Cubic LaGaF6 from first principles

The starting structure is a calculated one from the Alexandria database (agm002389519).

Method
HSE06: hybrid DFT (VASP), gave the structure
r2SCAN: meta-GGA DFT (VASP), relaxed for itself
PET-MAD-S 1.6: machine-learned potential, relaxed for itself
SCAN: meta-GGA DFT (GPAW), at the HSE06 geometry

Computing times, on virtual CPUs of a shared AMD EPYC server
Method | k-points | One run
HSE06 (VASP) | 4×4×4 | not given
r2SCAN (VASP) | 5×5×5 | not given
SCAN (GPAW) | 5×5×5 | 11 min on 2 CPUs
DD-r2SCANH (VASP) | 3×3×3 | not given
HSE06+BSE (VASP) | 4×4×4 | not given
PET-MAD-S 1.6 | n/a | under 1 s on 1 CPU
One run is the wall time to compute the 8-atom cell from scratch, at fixed geometry with those k-points, plus any analysis of its bands, orbitals and charges, which differs between methods. One run of DD-r2SCANH (VASP) leaves out the run for its permittivity. Semilocal runs correct the energies, forces and stresses of HSE06 (VASP) for a coarse k-mesh, and a single run's time leaves them out. The time of a method with +BSE in its name includes its semilocal bands and screening, but not the run whose gap it borrows.

Structure
The crystal is cubic (Fm-3m). Its primitive cell in extended XYZ format, in Å:
8
Lattice="0 4.2234 4.2234 4.2234 0 4.2234 4.2234 4.2234 0" pbc="T T T"
F 2.325 4.223 4.223
F 6.122 4.223 4.223
F 4.223 2.325 4.223
F 4.223 6.122 4.223
F 4.223 4.223 2.325
F 4.223 4.223 6.122
Ga 4.223 4.223 4.223
La 0 0 0

La has 6 F at 2.32 Å; Ga has 6 F at 1.90 Å.

Properties
Band gap (eV): HSE06 gives 8.93, r2SCAN gives 7.52, SCAN gives 7.44
Formation energy (eV/atom): HSE06 gives −3.561, r2SCAN gives −3.645, PET-MAD-S 1.6 gives −3.634
Volume per atom (Å³): HSE06 gives 18.83, r2SCAN gives 18.80, PET-MAD-S 1.6 gives 18.88
Bulk modulus (GPa): PET-MAD-S 1.6 gives 80
Shear modulus (GPa): PET-MAD-S 1.6 gives 27
Highest TO phonon at Γ (cm⁻¹): PET-MAD-S 1.6 gives 629

In HSE06 the gap is direct; the valence edge is mainly F p; the conduction edge is mainly Ga s and F s. The hybrid DD-r2SCANH in the program VASP disagrees on the band gap, giving 12.64 eV.

Stability
At 0 K, PBEsol in the program GPAW finds it unstable, with imaginary vibration at the zone centre (down to 27i cm⁻¹).